Relaxed structures: La2CoNiSe6

In La2CoNiSe6, a fraction x of the La atoms was replaced by Y. Every composition used one cell of 10 atoms with 2 of these sites, and the atoms and the lattice relaxed.

La2CoNiSe6 (R-3), relaxed in rSCAN (VASP):
{"group": "R-3", "cell": {"a": 7.158, "c": 14.513}, "sites": [["Co", "3b", 0, 0, 0.5], ["La", "6c", 0, 0, 0.2499], ["Ni", "3a", 0, 0, 0], ["Se", "18f", 0.0032, 0.4188, 0.2498]]}

La2CoNiSe6 (R-3), relaxed in HISS+SOC (our DFT code):
{"group": "R-3", "cell": {"a": 7.14, "c": 14.715}, "sites": [["Co", "3b", 0, 0, 0.5], ["La", "6c", 0, 0, 0.2491], ["Ni", "3a", 0, 0, 0], ["Se", "18f", 0.0097, 0.42, 0.2503]]}

La2CoNiSe6 (R-3), relaxed in LDA (CP2K):
{"group": "R-3", "cell": {"a": 7.112, "c": 13.868}, "sites": [["Co", "3b", 0, 0, 0.5], ["La", "6c", 0, 0, 0.2493], ["Ni", "3a", 0, 0, 0], ["Se", "18f", 0.0036, 0.4182, 0.2502]]}

LaYCoNiSe6 (R3), relaxed in PBEsol (our DFT code):
{"group": "R3", "cell": {"a": 7.132, "c": 13.494}, "sites": [["Co", "3a", 0, 0, 0.4974], ["La", "3a", 0, 0, 0.7507], ["Ni", "3a", 0, 0, 0.0007], ["Se", "9b", 0.0045, 0.4028, 0.2501], ["Se", "9b", 0.0816, 0.745, 0.0834], ["Y", "3a", 0, 0, 0.2506]]}

LaYCoNiSe6 (R3), relaxed in AM05 (VASP):
{"group": "R3", "cell": {"a": 7.134, "c": 13.494}, "sites": [["Co", "3a", 0, 0, 0.4972], ["La", "3a", 0, 0, 0.7507], ["Ni", "3a", 0, 0, 0.0005], ["Se", "9b", 0.0048, 0.4032, 0.2502], ["Se", "9b", 0.0819, 0.7452, 0.0835], ["Y", "3a", 0, 0, 0.2507]]}

LaYCoNiSe6 (R3), relaxed in rSCAN (VASP):
{"group": "R3", "cell": {"a": 7.134, "c": 14.121}, "sites": [["Co", "3a", 0, 0, 0.4988], ["La", "3a", 0, 0, 0.75], ["Ni", "3a", 0, 0, 0.0005], ["Se", "9b", 0.0034, 0.4027, 0.2496], ["Se", "9b", 0.0834, 0.7462, 0.0832], ["Y", "3a", 0, 0, 0.2523]]}

LaYCoNiSe6 (R3), relaxed in HSE06 (our DFT code):
{"group": "R3", "cell": {"a": 7.102, "c": 14.191}, "sites": [["Co", "3a", 0, 0, 0.5001], ["La", "3a", 0, 0, 0.7501], ["Ni", "3a", 0, 0, 0.0008], ["Se", "9b", 0.0025, 0.4031, 0.2494], ["Se", "9b", 0.0847, 0.7457, 0.0825], ["Y", "3a", 0, 0, 0.2531]]}

LaYCoNiSe6 (R3), relaxed in LDA (CP2K):
{"group": "R3", "cell": {"a": 7.103, "c": 13.369}, "sites": [["Co", "3a", 0, 0, 0.4972], ["La", "3a", 0, 0, 0.7509], ["Ni", "3a", 0, 0, 0.001], ["Se", "9b", 0.0044, 0.4016, 0.2503], ["Se", "9b", 0.0818, 0.7452, 0.0832], ["Y", "3a", 0, 0, 0.2504]]}

Y2CoNiSe6 (R-3), relaxed in PBEsol (our DFT code):
{"group": "R-3", "cell": {"a": 7.125, "c": 12.957}, "sites": [["Co", "3b", 0, 0, 0.5], ["Ni", "3a", 0, 0, 0], ["Se", "18f", 0.0038, 0.4003, 0.2499], ["Y", "6c", 0, 0, 0.2504]]}

Y2CoNiSe6 (R-3), relaxed in AM05 (VASP):
{"group": "R-3", "cell": {"a": 7.126, "c": 12.953}, "sites": [["Co", "3b", 0, 0, 0.5], ["Ni", "3a", 0, 0, 0], ["Se", "18f", 0.004, 0.4007, 0.2499], ["Y", "6c", 0, 0, 0.2504]]}

Y2CoNiSe6 (R-3), relaxed in TM (VASP):
{"group": "R-3", "cell": {"a": 7.141, "c": 13.139}, "sites": [["Co", "3b", 0, 0, 0.5], ["Ni", "3a", 0, 0, 0], ["Se", "18f", 0.0035, 0.4012, 0.2498], ["Y", "6c", 0, 0, 0.2504]]}

Y2CoNiSe6 (R-3), relaxed in HSE06 (our DFT code):
{"group": "R-3", "cell": {"a": 7.085, "c": 13.667}, "sites": [["Co", "3b", 0, 0, 0.5], ["Ni", "3a", 0, 0, 0], ["Se", "18f", 0.0043, 0.4022, 0.2501], ["Y", "6c", 0, 0, 0.2503]]}

Y2CoNiSe6 (R-3), relaxed in HISS+SOC (our DFT code):
{"group": "R-3", "cell": {"a": 7.069, "c": 14.002}, "sites": [["Co", "3b", 0, 0, 0.5], ["Ni", "3a", 0, 0, 0], ["Se", "18f", 0.0104, 0.404, 0.2507], ["Y", "6c", 0, 0, 0.2516]]}

Y2CoNiSe6 (R-3), relaxed in LDA (CP2K):
{"group": "R-3", "cell": {"a": 7.086, "c": 12.801}, "sites": [["Co", "3b", 0, 0, 0.5], ["Ni", "3a", 0, 0, 0], ["Se", "18f", 0.0037, 0.3996, 0.25], ["Y", "6c", 0, 0, 0.2501]]}
